Relaxed structures: Ge4Si

Films of Ge4Si were cut with (001) or (100) faces. Hydrogen caps every broken bond. Indices refer to the conventional cell of the ordered crystal (C2/m). On the cubic axes of the simpler crystal in which Si and Ge aren't told apart, (001) is of the type {311} and (100) is of the type {211}. The in-plane lattice was held at the bulk's, and all atoms relaxed.

The (001) surface of Ge4Si (C2/m), 8.5 Å film, hydrogen-capped, relaxed in PBEsol (GPAW):
16
Lattice="3.9906 0 0 -1.9953 6.5988 0 0 0 22.0636" pbc="T T F"
H 1.232 3.406 6.619
H 2.759 3.406 6.619
H 1.995 6.395 6.561
Ge 0 2.995 7.468
Ge 0 0.599 7.905
Ge 1.995 0.005 9.181
Ge 0 4.177 9.603
Si 1.995 3.568 10.825
Si 1.995 1.244 11.239
Ge 0 0.634 12.461
Ge 1.995 4.806 12.883
Ge 0 4.212 14.158
Ge 0 1.816 14.596
H 1.232 1.405 15.445
H 2.759 1.405 15.445
H 0 5.015 15.503
